Relaxed structures: Ga2Al2P3Sb

In Ga2Al2P3Sb, one Sb atom in 4 was replaced by As or Te. All runs used one cell of 32 atoms, in which the atoms and the lattice relaxed.

As substituting for Sb in Ga2Al2P3Sb (R3m), 1 in 4, relaxed in LDA (VASP):
{"group": "R3m", "cell": {"a": 7.86, "c": 38.578}, "sites": [["Al", "3a", 0, 0, 0.2435], ["Al", "3a", 0, 0, 0.499], ["Al", "9b", 0.001, 0.5005, 0.4979], ["Al", "9b", 0.1747, 0.3494, 0.5788], ["As", "3a", 0, 0, 0.9387], ["Ga", "3a", 0, 0, 0.0031], ["Ga", "3a", 0, 0, 0.7513], ["Ga", "9b", 0.0008, 0.5004, 0.0058], ["Ga", "9b", 0.0011, 0.5006, 0.7513], ["P", "3a", 0, 0, 0.1828], ["P", "3a", 0, 0, 0.4374], ["P", "3a", 0, 0, 0.6909], ["P", "9b", 0.0004, 0.5002, 0.437], ["P", "9b", 0.0019, 0.5009, 0.6906], ["P", "9b", 0.1679, 0.3357, 0.5176], ["Sb", "9b", 0.1671, 0.3342, 0.2721]]}

Te substituting for Sb in Ga2Al2P3Sb (R3m), 1 in 4, relaxed in LDA (VASP):
{"group": "R3m", "cell": {"a": 7.912, "c": 38.68}, "sites": [["Al", "3a", 0, 0, 0.2424], ["Al", "3a", 0, 0, 0.4976], ["Al", "9b", 0.0097, 0.5048, 0.2428], ["Al", "9b", 0.167, 0.3339, 0.8306], ["Ga", "3a", 0, 0, 0.0106], ["Ga", "3a", 0, 0, 0.7521], ["Ga", "9b", 0.1667, 0.3334, 0.0856], ["Ga", "9b", 0.1675, 0.335, 0.3405], ["P", "3a", 0, 0, 0.1821], ["P", "3a", 0, 0, 0.4368], ["P", "3a", 0, 0, 0.6914], ["P", "9b", 0.0003, 0.5002, 0.4366], ["P", "9b", 0.1673, 0.3346, 0.5158], ["P", "9b", 0.168, 0.336, 0.0246], ["Sb", "9b", 0.0041, 0.502, 0.9395], ["Te", "3a", 0, 0, 0.9389]]}
